Relaxed structures: Ta8Nb2C5

One point defect at a time was put into Ta8Nb2C5: Ta-on-Nb antisite; Ta vacancy (site 2 of 4). The perfect cell has 30 atoms. Its lattice was held, and the atoms relaxed.

A neutral Ta-on-Nb antisite in Ta8Nb2C5 (P-1), 30-atom cell, relaxed in r2SCAN:
30
Lattice="-0.0005 6.2254 -0.0007 2.0254 0.0007 -7.0401 -9.4858 -1.5556 -0.0101" pbc="T T T"
Ta -5.277 1.558 -6.922
Ta -5.277 4.67 -6.922
Ta -2.461 1.557 -5.764
Ta -2.461 4.67 -5.772
C -0.276 1.557 -5.634
C -0.275 4.67 -5.636
Ta -7.576 0.001 -5.514
Ta -7.574 3.114 -5.514
Nb -4.765 0.002 -4.355
Nb -4.765 3.112 -4.355
C -2.569 -0.006 -4.235
C -2.569 3.12 -4.236
Ta -0.387 0 -4.095
Ta -0.387 3.114 -4.096
Ta -7.074 1.557 -2.955
Ta -7.07 4.67 -2.956
C -4.894 1.557 -2.808
C -4.883 4.67 -2.808
Nb -2.699 1.557 -2.695
Ta -2.696 4.67 -2.696
Ta 0.115 1.556 -1.538
Ta 0.11 4.669 -1.541
C -7.185 0 -1.418
C -7.185 3.114 -1.418
Ta -4.999 0.001 -1.279
Ta -4.999 3.113 -1.28
Ta -2.186 0 -0.133
Ta -2.186 3.114 -0.133
C -0.001 -0.001 -0.002
C -0.002 3.113 -0.002

A neutral Ta-on-Nb antisite in Ta8Nb2C5 (P-1), 30-atom cell, relaxed in PBEsol:
30
Lattice="-0.0006 6.1959 -0.0003 2.0153 0.0002 -7.002 -9.4389 -1.5481 -0.0102" pbc="T T T"
Ta -5.251 1.55 -6.885
Ta -5.251 4.648 -6.885
Ta -2.449 1.549 -5.732
Ta -2.449 4.647 -5.738
C -0.275 1.549 -5.603
C -0.274 4.647 -5.605
Ta -7.539 0.001 -5.486
Ta -7.537 3.099 -5.486
Nb -4.74 0.002 -4.327
Nb -4.74 3.097 -4.326
C -2.559 -0.005 -4.211
C -2.559 3.104 -4.211
Ta -0.387 0 -4.075
Ta -0.387 3.099 -4.076
Ta -7.038 1.55 -2.937
Ta -7.034 4.647 -2.938
C -4.867 1.55 -2.796
C -4.858 4.648 -2.796
Nb -2.688 1.549 -2.686
Ta -2.684 4.648 -2.683
Ta 0.115 1.549 -1.528
Ta 0.111 4.647 -1.53
C -7.149 0.001 -1.409
C -7.15 3.099 -1.41
Ta -4.974 0.001 -1.275
Ta -4.975 3.098 -1.276
Ta -2.175 0 -0.13
Ta -2.175 3.098 -0.13
C -0.001 -0.001 -0.001
C -0.001 3.099 -0.001

A neutral Ta vacancy (site 2 of 4) in Ta8Nb2C5 (P-1), 30-atom cell, relaxed in r2SCAN:
29
Lattice="-0.0005 6.2254 -0.0007 2.0254 0.0007 -7.0401 -9.4858 -1.5556 -0.0101" pbc="T T T"
C -7.465 -1.554 -7.013
Ta -5.278 1.556 -6.914
Ta -5.271 4.671 -6.904
Ta -2.41 1.53 -5.742
C -0.267 1.615 -5.681
C -0.267 4.616 -5.678
Ta -2.415 4.696 -5.744
Ta -7.619 -0.006 -5.49
Ta -7.617 3.124 -5.49
Nb -4.814 0.003 -4.369
Nb -4.738 3.107 -4.356
C -2.646 -0.001 -4.251
C -2.547 3.114 -4.233
Ta -0.368 3.118 -4.134
Ta -7.098 1.56 -2.95
Ta -7.088 4.667 -2.933
C -4.885 1.56 -2.81
C -4.898 4.664 -2.811
Nb -2.679 1.511 -2.733
Nb -2.685 4.714 -2.726
Ta 0.122 1.525 -1.531
Ta 0.126 4.701 -1.526
C -7.174 0.01 -1.398
C -7.17 3.104 -1.402
Ta -4.998 0.001 -1.284
Ta -4.996 3.11 -1.278
Ta -2.196 3.114 -0.208
Ta -2.189 0.001 -0.061
C 0.004 3.114 -0.012

A neutral Ta vacancy (site 2 of 4) in Ta8Nb2C5 (P-1), 30-atom cell, relaxed in PBEsol:
29
Lattice="-0.0006 6.1959 -0.0003 2.0153 0.0002 -7.002 -9.4389 -1.5481 -0.0102" pbc="T T T"
C -7.43 -1.546 -6.979
Ta -5.248 1.548 -6.881
Ta -5.247 4.648 -6.873
Ta -2.402 1.524 -5.712
Ta -2.407 4.672 -5.713
C -0.266 1.6 -5.64
C -0.267 4.601 -5.637
Ta -7.578 0.001 -5.466
Ta -7.577 3.101 -5.467
Nb -4.787 0.003 -4.339
Nb -4.714 3.093 -4.329
C -2.623 -0.002 -4.221
C -2.537 3.098 -4.207
Ta -0.367 3.102 -4.114
Ta -7.056 1.553 -2.931
Ta -7.046 4.644 -2.919
C -4.857 1.551 -2.799
C -4.869 4.643 -2.798
Nb -2.672 1.505 -2.719
Nb -2.68 4.689 -2.713
Ta 0.119 1.524 -1.518
Ta 0.123 4.674 -1.515
C -7.142 0.009 -1.395
C -7.137 3.09 -1.397
Ta -4.974 0 -1.279
Ta -4.973 3.095 -1.274
Ta -2.186 3.099 -0.207
Ta -2.181 0.001 -0.06
C -9.434 1.551 -0.019
